Relaxed structures: CdSnSeTe

In CdSnSeTe, every Cd atom was replaced by Mg or Zn. Each began in the structure of CdSnSeTe, and the atoms and the lattice relaxed within its symmetry.

CdSnSeTe (P-6m2), unstable to distortion according to a learned potential, relaxed in r2SCAN+D3(BJ) (VASP):
{"group": "P-6m2", "cell": {"a": 4.423, "c": 17.069}, "sites": [["Cd", "2i", "2/3", "1/3", 0.4076], ["Se", "2i", "2/3", "1/3", 0.1788], ["Sn", "2g", 0, 0, 0.1057], ["Te", "2h", "1/3", "2/3", 0.3573]]}

CdSnSeTe (P-6m2), unstable to distortion according to a learned potential, relaxed in rev-vdW-DF2 (Quantum ESPRESSO):
{"group": "P-6m2", "cell": {"a": 4.445, "c": 16.922}, "sites": [["Cd", "2i", "2/3", "1/3", 0.4072], ["Se", "2i", "2/3", "1/3", 0.1792], ["Sn", "2g", 0, 0, 0.1051], ["Te", "2h", "1/3", "2/3", 0.3546]]}

CdSnSeTe (P-6m2), unstable to distortion according to a learned potential, relaxed in LDA (SIESTA):
{"group": "P-6m2", "cell": {"a": 4.375, "c": 15.88}, "sites": [["Cd", "2i", "2/3", "1/3", 0.4106], ["Se", "2i", "2/3", "1/3", 0.1861], ["Sn", "2g", 0, 0, 0.105], ["Te", "2h", "1/3", "2/3", 0.3486]]}

MgSnSeTe (P-6m2), unstable to distortion according to a learned potential, relaxed in rev-vdW-DF2 (Quantum ESPRESSO):
{"group": "P-6m2", "cell": {"a": 4.52, "c": 16.139}, "sites": [["Mg", "2i", "2/3", "1/3", 0.3402], ["Se", "2i", "2/3", "1/3", 0.1746], ["Sn", "2g", 0, 0, 0.1043], ["Te", "2h", "1/3", "2/3", 0.3903]]}

MgSnSeTe (P-6m2), unstable to distortion according to a learned potential, relaxed in LDA (SIESTA):
{"group": "P-6m2", "cell": {"a": 4.529, "c": 15.569}, "sites": [["Mg", "2i", "2/3", "1/3", 0.3392], ["Se", "2i", "2/3", "1/3", 0.1707], ["Sn", "2g", 0, 0, 0.1024], ["Te", "2h", "1/3", "2/3", 0.3911]]}

ZnSnSeTe (P-6m2), unstable to distortion according to a learned potential, relaxed in rev-vdW-DF2 (Quantum ESPRESSO):
{"group": "P-6m2", "cell": {"a": 4.229, "c": 18.026}, "sites": [["Se", "2i", "2/3", "1/3", 0.1846], ["Sn", "2g", 0, 0, 0.1076], ["Te", "2h", "1/3", "2/3", 0.3657], ["Zn", "2i", "2/3", "1/3", 0.4007]]}

ZnSnSeTe (P-6m2), unstable to distortion according to a learned potential, relaxed in LDA (SIESTA) (doubtful: it relaxed to a cell whose proportions differ from the given one's by over 8%):
{"group": "P-6m2", "cell": {"a": 4.172, "c": 16.085}, "sites": [["Se", "2i", "2/3", "1/3", 0.1979], ["Sn", "2g", 0, 0, 0.1096], ["Te", "2h", "1/3", "2/3", 0.3656], ["Zn", "2i", "2/3", "1/3", 0.4179]]}

ZnSnSeTe (P-6m2), held on the lattice of CdSnSeTe, relaxed in r2SCAN+D3(BJ) (VASP):
{"group": "P-6m2", "cell": {"a": 4.423, "c": 17.065}, "sites": [["Se", "2i", "2/3", "1/3", 0.1824], ["Sn", "2g", 0, 0, 0.1089], ["Te", "2h", "1/3", "2/3", 0.375], ["Zn", "2i", "2/3", "1/3", 0.341]]}

ZnSnSeTe (P-6m2), held on the lattice of CdSnSeTe, relaxed in rev-vdW-DF2 (Quantum ESPRESSO):
{"group": "P-6m2", "cell": {"a": 4.445, "c": 16.923}, "sites": [["Se", "2i", "2/3", "1/3", 0.1805], ["Sn", "2g", 0, 0, 0.1069], ["Te", "2h", "1/3", "2/3", 0.3763], ["Zn", "2i", "2/3", "1/3", 0.3392]]}

ZnSnSeTe (P-6m2), held on the lattice of CdSnSeTe, relaxed in LDA (SIESTA):
{"group": "P-6m2", "cell": {"a": 4.375, "c": 15.879}, "sites": [["Se", "2i", "2/3", "1/3", 0.1845], ["Sn", "2g", 0, 0, 0.1046], ["Te", "2h", "1/3", "2/3", 0.3879], ["Zn", "2i", "2/3", "1/3", 0.3446]]}
